Relaxed structures: Zr4PtGa

Films of Zr4PtGa with (100) faces were cut to different thicknesses. Each has the bulk's composition, and bare surfaces. The in-plane lattice was held at the bulk's, and all atoms relaxed.

The (100) surface of Zr4PtGa (I422), 6.7 Å film, relaxed in r2SCAN:
12
Lattice="5.3947 0 0 0 6.7138 0 0 0 18.4104" pbc="T T F"
Zr 4.026 1.099 6.805
Zr 1.369 5.615 6.805
Ga 0 3.357 7.423
Pt 2.697 3.357 7.351
Zr 1.343 1.139 8.638
Zr 4.052 5.574 8.638
Zr 4.04 2.218 9.772
Zr 1.355 4.496 9.772
Ga 2.697 0 10.987
Pt 0 0 11.059
Zr 1.329 2.258 11.605
Zr 4.066 4.455 11.605

The (100) surface of Zr4PtGa (I422), 6.7 Å film, relaxed in PBEsol:
12
Lattice="5.3137 0 0 0 6.6619 0 0 0 18.4104" pbc="T T F"
Zr 3.954 1.056 6.86
Zr 1.359 5.606 6.86
Pt 2.657 3.331 7.337
Ga 0 3.331 7.409
Zr 1.313 1.138 8.66
Zr 4.001 5.524 8.66
Zr 3.97 2.193 9.75
Zr 1.344 4.469 9.75
Ga 2.657 0 11.002
Pt 0 0 11.073
Zr 1.297 2.275 11.55
Zr 4.016 4.387 11.55

The (100) surface of Zr4PtGa (I422), 10.0 Å film, relaxed in r2SCAN:
18
Lattice="5.3947 0 0 0 6.7138 0 0 0 21.7388" pbc="T T F"
Zr 4.02 1.122 6.724
Zr 1.375 5.592 6.724
Pt 2.697 3.357 7.401
Ga 0 3.357 7.498
Zr 1.343 1.086 8.575
Zr 4.052 5.628 8.575
Zr 4.037 2.273 9.812
Zr 1.358 4.441 9.812
Pt 0 0 10.869
Ga 2.697 0 10.869
Zr 1.358 2.273 11.927
Zr 4.037 4.441 11.927
Zr 4.052 1.086 13.164
Zr 1.343 5.628 13.164
Ga 0 3.357 14.241
Pt 2.697 3.357 14.338
Zr 1.375 1.122 15.014
Zr 4.02 5.592 15.014

The (100) surface of Zr4PtGa (I422), 10.0 Å film, relaxed in PBEsol:
18
Lattice="5.3137 0 0 0 6.6619 0 0 0 21.7388" pbc="T T F"
Zr 3.945 1.073 6.799
Zr 1.368 5.589 6.799
Pt 2.657 3.331 7.402
Ga 0 3.331 7.5
Zr 1.312 1.094 8.615
Zr 4.002 5.568 8.615
Zr 3.976 2.274 9.821
Zr 1.338 4.388 9.821
Pt 0 0 10.869
Ga 2.657 0 10.869
Zr 1.338 2.274 11.918
Zr 3.976 4.388 11.918
Zr 4.002 1.094 13.124
Zr 1.312 5.568 13.124
Ga 0 3.331 14.239
Pt 2.657 3.331 14.336
Zr 1.368 1.073 14.94
Zr 3.945 5.589 14.94

The (100) surface of Zr4PtGa (I422), 13.3 Å film, relaxed in r2SCAN:
24
Lattice="5.3947 0 0 0 6.7138 0 0 0 25.0672" pbc="T T F"
Zr 4.017 1.111 6.736
Zr 1.378 5.602 6.736
Pt 2.697 3.357 7.367
Ga 0 3.357 7.465
Zr 1.338 1.081 8.584
Zr 4.057 5.633 8.584
Zr 4.033 2.266 9.769
Zr 1.362 4.448 9.769
Pt 0 0 10.944
Ga 2.697 0 10.888
Zr 1.331 2.301 11.871
Zr 4.063 4.413 11.871
Zr 4.029 1.056 13.197
Zr 1.366 5.658 13.197
Pt 2.697 3.357 14.123
Ga 0 3.357 14.179
Zr 1.336 1.091 15.299
Zr 4.059 5.622 15.299
Zr 4.035 2.276 16.483
Zr 1.36 4.438 16.483
Ga 2.697 0 17.602
Pt 0 0 17.7
Zr 1.319 2.245 18.331
Zr 4.076 4.468 18.331

The (100) surface of Zr4PtGa (I422), 13.3 Å film, relaxed in PBEsol:
24
Lattice="5.3137 0 0 0 6.6619 0 0 0 25.0672" pbc="T T F"
Zr 3.94 1.067 6.819
Zr 1.374 5.595 6.819
Pt 2.657 3.331 7.387
Ga 0 3.331 7.478
Zr 1.308 1.087 8.635
Zr 4.005 5.575 8.635
Zr 3.976 2.259 9.789
Zr 1.338 4.402 9.789
Ga 2.657 0 10.901
Pt 0 0 10.958
Zr 1.315 2.293 11.873
Zr 3.999 4.369 11.873
Zr 3.972 1.038 13.194
Zr 1.342 5.624 13.194
Pt 2.657 3.331 14.11
Ga 0 3.331 14.166
Zr 1.319 1.071 15.278
Zr 3.994 5.59 15.278
Zr 3.965 2.244 16.433
Zr 1.349 4.418 16.433
Ga 2.657 0 17.589
Pt 0 0 17.68
Zr 1.283 2.264 18.248
Zr 4.031 4.398 18.248
